Relaxed structures: Pd3Ni3GeSi2

In Pd3Ni3GeSi2, every Ni atom was replaced by Co, Ir or Pt. Each began in the structure of Pd3Ni3GeSi2, and the atoms and the lattice relaxed within its symmetry.

Pd3Pt3GeSi2 (P-6), held on the lattice of Pd3Ni3GeSi2, relaxed in PBEsol (VASP):
{"group": "P-6", "cell": {"a": 6.15, "c": 3.462}, "sites": [["Ge", "1a", 0, 0, 0], ["Pd", "3k", 0.0694, 0.7282, 0.5], ["Pt", "3j", 0.4088, 0.0701, 0], ["Si", "1c", "1/3", "2/3", 0], ["Si", "1f", "2/3", "1/3", 0.5]]}
